Crystal record: Co2ZnSn4 (R-3m)

The starting structure is a calculated one from the Alexandria database (agm006036538).

Method
The geometry is from r2SCAN (our DFT code, 500 eV cutoff) under symmetry constraints. Single-point runs followed with the hybrid HSE06 (our DFT code). Values from PBEsol (our DFT code) follow a separate relaxation.

Computing times, on virtual CPUs of a shared AMD EPYC server
Method | k-points | One run
r2SCAN (our DFT code) | 11×11×11 | 1.8 min on 1 CPU
r2SCAN (VASP) | 11×11×11 | not given
PBEsol (our DFT code) | 11×11×11 | 73 s on 1 CPU
OFR2 (VASP) | 11×11×11 | not given
LAK (VASP) | 11×11×11 | not given
HSE06 (our DFT code) | 9×9×9 | 41 s on 16 CPUs
HISS (our DFT code) | 9×9×9 | 58 s on 16 CPUs
One run is the wall time to compute the 7-atom cell from scratch, at fixed geometry with those k-points, plus any analysis of its bands, orbitals and charges, which differs between methods.

The properties listed below are for a state with no moment on Co. HSE06 tends to make a metal's bands too wide and its moments too large, so a GGA is often nearer to measurement. The density of states is a broadened average over interpolated bands, and can be 20% or more from the value at the Fermi level itself.

Structure
The crystal is trigonal (R-3m). Its primitive cell in JSON:
{"lattice_angstrom": [[-4.2154, 0.0, 0.0], [2.1077, -3.6507, 0.0], [2.1077, 1.2169, 8.6659]], "species": ["Co", "Co", "Zn", "Sn", "Sn", "Sn", "Sn"], "fractional": [[0.1919, 0.096, 0.2879], [0.8081, 0.904, 0.7121], [0.0, 0.0, 0.0], [0.401, 0.2005, 0.6016], [0.599, 0.7995, 0.3984], [0.784, 0.392, 0.176], [0.216, 0.608, 0.824]]}

Properties
Method | Formation energy (eV/atom) | Volume per atom (Å³) | Density of states at E_F (states/eV per atom) | Highest phonon at Γ (cm⁻¹)
r2SCAN | 0.037 | 19.05 | 0.46 | n/a
HSE06 | n/a | n/a | 0.34 | n/a
PBEsol | −0.113 | 18.72 | 0.50 | 225

It has no band gap in r2SCAN, and the states at the Fermi level are mainly Co d and Sn p. It has none in HSE06 or HISS either.

Stability
At 0 K, PBEsol finds no imaginary vibration at the zone centre. In r2SCAN it is unstable against its elements.